Relaxed structures: AuCuSn2

A uniaxial stress strained AuCuSn2 along [0001]. Positive strain is tensile. The atoms and the rest of the lattice relaxed, so that the only stress is the imposed one.

AuCuSn2 (P-3m1), +1.2% uniaxial strain along [0001], relaxed in PBEsol (Quantum ESPRESSO) (doubtful):
{"group": "P-3m1", "cell": {"a": 4.214, "c": 5.3}, "sites": [["Au", "1b", 0, 0, 0.5], ["Cu", "1a", 0, 0, 0], ["Sn", "2d", "1/3", "2/3", 0.2282]]}

AuCuSn2 (P-3m1), +2.4% uniaxial strain along [0001], relaxed in PBEsol (Quantum ESPRESSO) (doubtful):
{"group": "P-3m1", "cell": {"a": 4.196, "c": 5.363}, "sites": [["Au", "1b", 0, 0, 0.5], ["Cu", "1a", 0, 0, 0], ["Sn", "2d", "1/3", "2/3", 0.2279]]}

AuCuSn2 (P-3m1), +3.6% uniaxial strain along [0001], relaxed in PBEsol (Quantum ESPRESSO) (doubtful):
{"group": "P-3m1", "cell": {"a": 4.18, "c": 5.426}, "sites": [["Au", "1b", 0, 0, 0.5], ["Cu", "1a", 0, 0, 0], ["Sn", "2d", "1/3", "2/3", 0.2275]]}

AuCuSn2 (P-3m1), +3.6% uniaxial strain along [0001], other dimensions held, relaxed in PBEsol (Quantum ESPRESSO) (doubtful):
{"group": "P-3m1", "cell": {"a": 4.229, "c": 5.426}, "sites": [["Au", "1b", 0, 0, 0.5], ["Cu", "1a", 0, 0, 0], ["Sn", "2d", "1/3", "2/3", 0.2285]]}
